Relaxed structures: La2Zr2O5Te2

Films of La2Zr2O5Te2 with (101) faces were cut to different thicknesses. Each has the bulk's composition, and bare surfaces. Indices refer to the conventional cell of the ordered crystal (I4/mmm). The in-plane lattice was held at the bulk's, and all atoms relaxed.

The (101) surface of La2Zr2O5Te2 (I4/mmm), 4.1 Å film, relaxed in HSE06:
11
Lattice="4.0932 0 0 -2.0466 13.9198 0 0 0 16.292" pbc="T T F"
Te 2.047 6.907 6.352
O 0 11.084 7.016
Zr 2.047 11.375 7.461
O 0 2.731 7.697
La 2.047 4.169 8.061
O 2.047 13.244 8.146
La 0 8.399 8.231
O 2.047 9.836 8.595
Zr 0 1.192 8.831
O 2.047 1.483 9.276
Te 0 5.661 9.94

The (101) surface of La2Zr2O5Te2 (I4/mmm), 4.1 Å film, relaxed in PBEsol:
11
Lattice="4.1008 0 0 -2.0504 13.1584 0 0 0 16.292" pbc="T T F"
Te 2.05 7.103 6.544
O 0 2.604 7.069
La 2.05 3.916 7.533
O 0 10.181 7.516
Zr 2.05 10.552 7.784
O 2.05 12.519 8.146
Zr 0 1.328 8.508
O 2.05 1.699 8.776
La 0 7.964 8.759
O 2.05 9.276 9.223
Te 0 4.777 9.748

The (101) surface of La2Zr2O5Te2 (I4/mmm), 4.1 Å film, relaxed in r2SCAN:
11
Lattice="4.1114 0 0 -2.0557 13.9248 0 0 0 16.292" pbc="T T F"
Te 2.056 7.007 6.383
O 0 11.018 7.097
Zr 2.056 11.348 7.518
O 0 2.72 7.574
La 2.056 4.145 7.982
O 2.056 13.248 8.146
La 0 8.427 8.31
O 2.056 9.852 8.718
Zr 0 1.224 8.774
O 2.056 1.555 9.195
Te 0 5.565 9.909

The (101) surface of La2Zr2O5Te2 (I4/mmm), 4.1 Å film, relaxed in r2SCAN+D3(BJ)-ATM:
11
Lattice="4.1102 0 0 -2.0551 13.5933 0 0 0 16.292" pbc="T T F"
Te 2.055 7.031 6.412
O 0 10.648 7.238
O 0 2.654 7.369
Zr 2.055 11.01 7.607
La 2.055 4.043 7.811
O 2.055 12.933 8.146
La 0 8.23 8.481
Zr 0 1.263 8.685
O 2.055 9.619 8.923
O 2.055 1.625 9.054
Te 0 5.241 9.88

The (101) surface of La2Zr2O5Te2 (I4/mmm), 8.1 Å film, relaxed in HSE06:
22
Lattice="4.0932 0 0 -2.0466 13.9198 0 0 0 20.3426" pbc="T T F"
O 0 2.426 6.458
La 2.047 3.55 6.712
Te 2.047 8.86 7.036
O 2.047 13.26 7.883
Zr 0 1.238 8.151
O 2.047 1.832 8.227
Zr 2.047 11.312 8.395
Te 0 4.963 8.747
O 0 11.159 8.718
La 0 8.859 9.631
O 0 1.631 10.148
O 2.047 10.261 10.194
La 2.047 3.033 10.712
O 2.047 0.733 11.625
Te 2.047 6.929 11.596
Zr 0 0.579 11.947
O 0 10.059 12.115
Zr 2.047 10.654 12.191
O 2.047 12.551 12.46
Te 0 3.031 13.306
La 0 8.342 13.631
O 2.047 9.465 13.884

The (101) surface of La2Zr2O5Te2 (I4/mmm), 8.1 Å film, relaxed in PBEsol:
22
Lattice="4.1008 0 0 -2.0504 13.1584 0 0 0 20.3426" pbc="T T F"
O 0 2.505 6.444
La 2.05 3.609 6.692
Te 2.05 8.17 7.05
O 2.05 12.569 7.823
Zr 0 1.304 8.137
O 2.05 1.891 8.215
Zr 2.05 10.63 8.376
O 0 10.483 8.695
Te 0 4.898 8.757
La 0 8.223 9.654
O 0 1.634 10.147
O 2.05 9.607 10.195
La 2.05 3.018 10.688
O 2.05 0.758 11.647
Te 2.05 6.343 11.586
Zr 0 0.611 11.967
O 0 9.35 12.127
Zr 2.05 9.937 12.206
O 2.05 11.831 12.52
Te 0 3.071 13.293
La 0 7.633 13.65
O 2.05 8.736 13.899

The (101) surface of La2Zr2O5Te2 (I4/mmm), 8.1 Å film, relaxed in r2SCAN:
22
Lattice="4.1114 0 0 -2.0557 13.9248 0 0 0 20.3426" pbc="T T F"
O 0 2.439 6.439
La 2.056 3.573 6.683
Te 2.056 8.889 7.018
O 2.056 13.272 7.904
Zr 0 1.258 8.146
O 2.056 1.862 8.224
Zr 2.056 11.314 8.426
Te 0 5.016 8.706
O 0 11.159 8.764
La 0 8.823 9.635
O 0 1.693 10.138
O 2.056 10.202 10.205
La 2.056 3.073 10.708
O 2.056 0.737 11.579
Te 2.056 6.88 11.637
Zr 0 0.581 11.917
O 0 10.034 12.119
Zr 2.056 10.638 12.197
O 2.056 12.548 12.438
Te 0 3.007 13.325
La 0 8.323 13.659
O 2.056 9.457 13.904

The (101) surface of La2Zr2O5Te2 (I4/mmm), 8.1 Å film, relaxed in r2SCAN+D3(BJ)-ATM:
22
Lattice="4.1102 0 0 -2.0551 13.5933 0 0 0 20.3426" pbc="T T F"
O 0 2.465 6.436
La 2.055 3.596 6.669
Te 2.055 8.607 7.006
O 2.055 12.974 7.914
Zr 0 1.289 8.15
O 2.055 1.894 8.221
Zr 2.055 11.017 8.433
Te 0 5.022 8.689
O 0 10.864 8.771
La 0 8.515 9.628
O 0 1.724 10.139
O 2.055 9.889 10.203
La 2.055 3.097 10.714
O 2.055 0.749 11.572
Te 2.055 6.591 11.654
Zr 0 0.596 11.91
O 0 9.719 12.121
Zr 2.055 10.323 12.193
O 2.055 12.232 12.428
Te 0 3.005 13.337
La 0 8.017 13.673
O 2.055 9.147 13.907

The (101) surface of La2Zr2O5Te2 (I4/mmm), 12.2 Å film, relaxed in HSE06:
33
Lattice="4.0932 0 0 -2.0466 13.9198 0 0 0 24.3933" pbc="T T F"
O 0 2.383 6.569
La 2.047 3.503 6.749
Te 2.047 8.951 6.942
O 2.047 13.341 7.924
Zr 0 1.274 8.316
Zr 2.047 11.371 8.35
O 2.047 1.874 8.393
Te 0 4.965 8.731
O 0 11.24 8.658
La 0 8.939 9.552
O 2.047 10.324 10.128
O 0 1.579 10.365
La 2.047 3.132 10.714
Te 2.047 7.154 11.403
O 0 10.08 12.132
Zr 2.047 10.602 12.127
O 2.047 12.568 12.197
Zr 0 0.613 12.266
O 2.047 1.136 12.262
Te 0 4.062 12.99
La 0 8.083 13.679
O 2.047 9.637 14.029
O 0 0.892 14.265
La 2.047 2.276 14.841
Te 2.047 6.251 15.662
O 0 13.896 15.735
O 0 9.341 16.001
Zr 2.047 13.764 16.044
Zr 2.047 9.942 16.077
O 2.047 11.794 16.47
Te 0 2.265 17.452
La 0 7.712 17.644
O 2.047 8.832 17.824

The (101) surface of La2Zr2O5Te2 (I4/mmm), 12.2 Å film, relaxed in PBEsol:
33
Lattice="4.1008 0 0 -2.0504 13.1584 0 0 0 24.3933" pbc="T T F"
O 0 2.493 6.563
La 2.05 3.599 6.741
Te 2.05 8.25 6.944
O 2.05 12.677 7.873
Zr 0 1.369 8.305
Zr 2.05 10.703 8.3
O 2.05 1.961 8.382
O 0 10.576 8.594
Te 0 4.948 8.752
La 0 8.322 9.551
O 2.05 9.696 10.099
O 0 1.633 10.364
La 2.05 3.159 10.704
Te 2.05 6.61 11.398
O 0 9.41 12.111
Zr 2.05 9.919 12.116
O 2.05 11.88 12.197
Zr 0 0.683 12.278
O 2.05 1.192 12.282
Te 0 3.992 12.996
La 0 7.443 13.689
O 2.05 8.969 14.029
O 0 0.906 14.294
La 2.05 2.28 14.842
Te 2.05 5.654 15.641
O 2.05 0.026 15.799
O 0 8.641 16.011
Zr 2.05 9.233 16.089
Zr 2.05 13.058 16.093
O 2.05 11.084 16.52
Te 0 2.352 17.45
La 0 7.003 17.652
O 2.05 8.109 17.831

The (101) surface of La2Zr2O5Te2 (I4/mmm), 12.2 Å film, relaxed in r2SCAN:
33
Lattice="4.1114 0 0 -2.0557 13.9248 0 0 0 24.3933" pbc="T T F"
O 0 2.397 6.537
La 2.056 3.525 6.708
Te 2.056 8.993 6.927
O 2.056 13.363 7.919
Zr 0 1.301 8.302
O 2.056 1.906 8.379
Zr 2.056 11.391 8.375
Te 0 5.007 8.683
O 0 11.261 8.7
La 0 8.933 9.556
O 2.056 10.302 10.144
O 0 1.621 10.355
La 2.056 3.176 10.701
Te 2.056 7.134 11.401
O 0 10.065 12.145
Zr 2.056 10.595 12.144
Zr 0 0.624 12.249
O 2.056 1.154 12.248
O 2.056 12.572 12.197
Te 0 4.085 12.992
La 0 8.043 13.692
O 2.056 9.599 14.039
O 0 0.917 14.249
La 2.056 2.287 14.837
Te 2.056 6.213 15.711
O 0 13.883 15.694
O 0 9.313 16.014
Zr 2.056 13.753 16.018
Zr 2.056 9.919 16.092
O 2.056 11.781 16.475
Te 0 2.226 17.466
La 0 7.694 17.685
O 2.056 8.823 17.856

The (101) surface of La2Zr2O5Te2 (I4/mmm), 12.2 Å film, relaxed in r2SCAN+D3(BJ)-ATM:
33
Lattice="4.1102 0 0 -2.0551 13.5933 0 0 0 24.3933" pbc="T T F"
O 0 2.438 6.536
La 2.055 3.565 6.694
Te 2.055 8.726 6.919
O 2.055 13.084 7.932
Zr 0 1.352 8.309
O 2.055 1.959 8.381
Zr 2.055 11.114 8.383
Te 0 5.035 8.662
O 0 10.985 8.702
La 0 8.648 9.544
O 2.055 10.016 10.145
O 0 1.67 10.359
La 2.055 3.224 10.702
Te 2.055 6.876 11.387
O 0 9.768 12.149
Zr 2.055 10.297 12.146
Zr 0 0.656 12.247
O 2.055 1.185 12.244
O 2.055 12.273 12.197
Te 0 4.076 13.006
La 0 7.728 13.691
O 2.055 9.282 14.035
O 0 0.936 14.248
La 2.055 2.305 14.849
Te 2.055 5.917 15.731
O 0 13.561 15.691
O 0 8.993 16.012
Zr 2.055 13.432 16.01
Zr 2.055 9.6 16.085
O 2.055 11.462 16.461
Te 0 2.227 17.475
La 0 7.387 17.7
O 2.055 8.515 17.857
